Relaxed structures: FePtPdNi

In FePtPdNi, every Pt atom was replaced by Mn, Co or Ir. Each began in the structure of FePtPdNi, and the atoms and the lattice relaxed within its symmetry.

FeMnPdNi (Pmmm), held on the lattice of FePtPdNi, spin-polarized, relaxed in PBE (Quantum ESPRESSO):
{"group": "Pmmm", "cell": {"a": 3.666, "b": 3.849, "c": 3.871}, "sites": [["Fe", "1a", 0, 0, 0], ["Mn", "1f", 0.5, 0.5, 0], ["Ni", "1g", 0, 0.5, 0.5], ["Pd", "1d", 0.5, 0, 0.5]]}
